Relaxed structures: Cu2ZnSnS4

A uniaxial stress strained Cu2ZnSnS4 along [001]. Positive strain is tensile. The atoms and the rest of the lattice relaxed, so that the only stress is the imposed one.

Cu2ZnSnS4 (I-42m), relaxed in PBE (GPAW):
{"group": "I-42m", "cell": {"a": 5.467, "c": 10.972}, "sites": [["Cu", "4d", 0, 0.5, 0.25], ["S", "8i", 0.2423, 0.2423, 0.867], ["Sn", "2b", 0, 0, 0.5], ["Zn", "2a", 0, 0, 0]]}

Cu2ZnSnS4 (I-42m), -1% uniaxial strain along [001], relaxed in PBE (GPAW):
{"group": "I-42m", "cell": {"a": 5.488, "c": 10.863}, "sites": [["Cu", "4d", 0, 0.5, 0.25], ["S", "8i", 0.2423, 0.2423, 0.8667], ["Sn", "2b", 0, 0, 0.5], ["Zn", "2a", 0, 0, 0]]}

Cu2ZnSnS4 (I-42m), -2% uniaxial strain along [001], relaxed in PBE (GPAW):
{"group": "I-42m", "cell": {"a": 5.509, "c": 10.753}, "sites": [["Cu", "4d", 0, 0.5, 0.25], ["S", "8i", 0.2424, 0.2424, 0.8665], ["Sn", "2b", 0, 0, 0.5], ["Zn", "2a", 0, 0, 0]]}

Cu2ZnSnS4 (I-42m), -3% uniaxial strain along [001], relaxed in PBE (GPAW):
{"group": "I-42m", "cell": {"a": 5.53, "c": 10.643}, "sites": [["Cu", "4d", 0, 0.5, 0.25], ["S", "8i", 0.2425, 0.2425, 0.8662], ["Sn", "2b", 0, 0, 0.5], ["Zn", "2a", 0, 0, 0]]}

Cu2ZnSnS4 (I-42m), -3% uniaxial strain along [001], other dimensions held, relaxed in PBE (GPAW):
{"group": "I-42m", "cell": {"a": 5.467, "c": 10.643}, "sites": [["Cu", "4d", 0, 0.5, 0.25], ["S", "8i", 0.2419, 0.2419, 0.8662], ["Sn", "2b", 0, 0, 0.5], ["Zn", "2a", 0, 0, 0]]}
